Relaxed structures: In3Al2AsSb4

Films of In3Al2AsSb4 with (11-20) faces were cut to different thicknesses. Each has the bulk's composition, and bare surfaces. Indices refer to the conventional cell of the ordered crystal (R3m). The in-plane lattice was held at the bulk's, and all atoms relaxed.

The (11-20) surface of In3Al2AsSb4 (R3m), 4.4 Å film, relaxed in PBEsol (VASP):
20
Lattice="18.3759 0.0001 0 -1.0742 7.62 0 0 0 15.2216" pbc="T T F"
Sb 12.157 0.226 6.075
Sb 7.731 4.64 6.053
Sb 0.288 6.447 6.089
Sb 15.228 3.261 6.242
As 4.381 1.661 6.605
Al 14.406 0.953 7.309
In 17.704 4.103 7.312
In 10.159 5.455 7.253
Al 2.553 7.065 7.346
In 6.764 2.384 7.425
In 6.227 6.194 7.797
In 18.241 0.293 7.91
Al 3.09 3.255 7.875
Al 13.868 4.763 7.912
In 10.696 1.645 7.968
As 3.844 5.471 8.617
Sb 14.691 7.071 8.98
Sb 0.825 2.637 9.133
Sb 11.62 4.036 9.147
Sb 8.268 0.83 9.169

The (11-20) surface of In3Al2AsSb4 (R3m), 6.7 Å film, relaxed in PBEsol (VASP):
30
Lattice="18.3759 0.0001 0 -1.0742 7.62 0 0 0 17.4432" pbc="T T F"
Sb 12.014 0.474 6.113
Sb 7.369 4.997 6.116
Sb 0.206 6.619 6.126
Sb 15.023 3.444 6.282
As 4.191 1.778 6.553
In 10.054 5.52 6.832
In 6.715 2.4 6.932
In 17.716 4.058 6.868
Al 14.463 0.948 7.025
Al 2.622 7.049 7.161
Sb 8.302 0.911 8.722
In 11.152 1.263 8.722
Sb 0.837 2.567 8.722
Al 3.514 2.821 8.722
Sb 11.565 4.07 8.722
Al 14.264 4.323 8.722
As 3.782 5.467 8.722
In 6.471 5.791 8.722
Sb 14.77 7.014 8.722
In -0.742 7.403 8.722
Al 2.622 7.049 10.282
Al 14.463 0.948 10.418
In 6.715 2.4 10.511
In 17.716 4.058 10.576
In 10.054 5.52 10.611
As 4.191 1.778 10.891
Sb 15.023 3.444 11.162
Sb 12.014 0.474 11.33
Sb 7.369 4.997 11.328
Sb 0.206 6.619 11.317

The (11-20) surface of In3Al2AsSb4 (R3m), 8.9 Å film, relaxed in PBEsol (VASP):
40
Lattice="18.3759 0.0001 0 -1.0742 7.62 0 0 0 19.6649" pbc="T T F"
Sb 11.973 0.469 6.007
Sb 7.423 4.941 5.991
Sb 0.254 6.593 6.046
Sb 15.087 3.45 6.271
As 4.15 1.791 6.711
In 10.034 5.564 6.909
In 17.731 4.122 7.023
Al 14.346 1.017 7.088
In 6.655 2.478 7.095
Al 2.536 7.077 7.35
In -0.937 7.534 8.442
In 10.98 1.372 8.504
In 6.429 5.897 8.471
Al 14.217 4.438 8.6
Al 3.451 2.926 8.789
Sb 11.554 4.114 8.772
As 3.79 5.522 8.811
Sb 14.642 7.112 8.782
Sb 8.192 0.975 8.85
Sb 0.785 2.617 8.882
Sb 7.655 4.785 10.815
Sb 0.248 6.427 10.782
Sb 12.091 0.304 10.893
As 4.328 1.712 10.854
Sb 15.179 3.302 10.883
Al 2.914 6.736 10.876
Al 14.754 0.628 11.065
In 6.966 2.087 11.194
In -0.399 3.724 11.223
In 10.442 5.182 11.161
Al 3.073 3.267 12.315
In 18.268 0.312 12.641
Al 13.809 4.827 12.577
In 6.118 6.288 12.57
In 10.572 1.754 12.756
As 3.613 5.601 12.954
Sb 14.55 7.26 13.394
Sb 0.791 2.783 13.619
Sb 7.96 1.131 13.674
Sb 11.435 4.279 13.657
